Relaxed structures: Ge4SSe2Te

In Ge4SSe2Te, every Ge atom was replaced by Cd, Sn or Pb. Each began in the structure of Ge4SSe2Te, and the atoms and the lattice relaxed within its symmetry.

Cd4SSe2Te (Pmm2), relaxed in rev-vdW-DF2 (VASP):
{"group": "Pmm2", "cell": {"a": 4.072, "b": 11.485, "c": 4.078}, "sites": [["Cd", "1c", 0.5, 0, 0.2492], ["Cd", "1d", 0.5, 0.5, 0.2541], ["Cd", "2g", 0, 0.2683, 0.7501], ["S", "1b", 0, 0.5, 0.7488], ["Se", "2h", 0.5, 0.2586, 0.2493], ["Te", "1a", 0, 0, 0.7492]]}
